Relaxed structures: TaW3S8

The amount of Sb in TaW3S8 was varied, by putting it in place of one S atom (site 1 of 4) in cells of 36 and 12 atoms. In each cell the atoms and the lattice relaxed.

Sb substituting for S (site 1 of 4) in TaW3S8 (P-6m2), 4.17% Sb, relaxed in PBE+D3(BJ) (GPAW):
{"group": "P31m", "cell": {"a": 5.537, "c": 24.26}, "sites": [["S", "1a", 0, 0, 0.1866], ["S", "1a", 0, 0, 0.3151], ["S", "1a", 0, 0, 0.6832], ["S", "2b", "1/3", "2/3", 0.1866], ["S", "2b", "1/3", "2/3", 0.3151], ["S", "2b", "1/3", "2/3", 0.6804], ["S", "2b", "1/3", "2/3", 0.8094], ["S", "3c", 0, 0.3326, 0.9363], ["S", "3c", 0, 0.333, 0.5633], ["S", "3c", 0, 0.3335, 0.4348], ["S", "3c", 0, 0.3338, 0.0687], ["Sb", "1a", 0, 0, 0.8304], ["Ta", "1a", 0, 0, 0.003], ["Ta", "2b", "1/3", "2/3", 0.0021], ["W", "1a", 0, 0, 0.4991], ["W", "2b", "1/3", "2/3", 0.4991], ["W", "3c", 0, 0.3333, 0.2509], ["W", "3c", 0, 0.3377, 0.745]]}

Sb substituting for S (site 1 of 4) in TaW3S8 (P-6m2), 12.5% Sb, relaxed in PBE+D3(BJ) (GPAW):
12
Lattice="3.1852 0 0 -1.5926 2.7585 0 0 0 24.815" pbc="T T T"
S 0 1.839 1.415
Sb 0 0 4.292
W 0 1.839 6.539
S 0 0 8.065
S 0 1.839 10.983
W 0 0 12.546
S 0 1.839 14.11
S 0 0 17.012
W 0 1.839 18.575
S 0 0 20.139
S 0 1.839 23.008
Ta 0 0 24.615
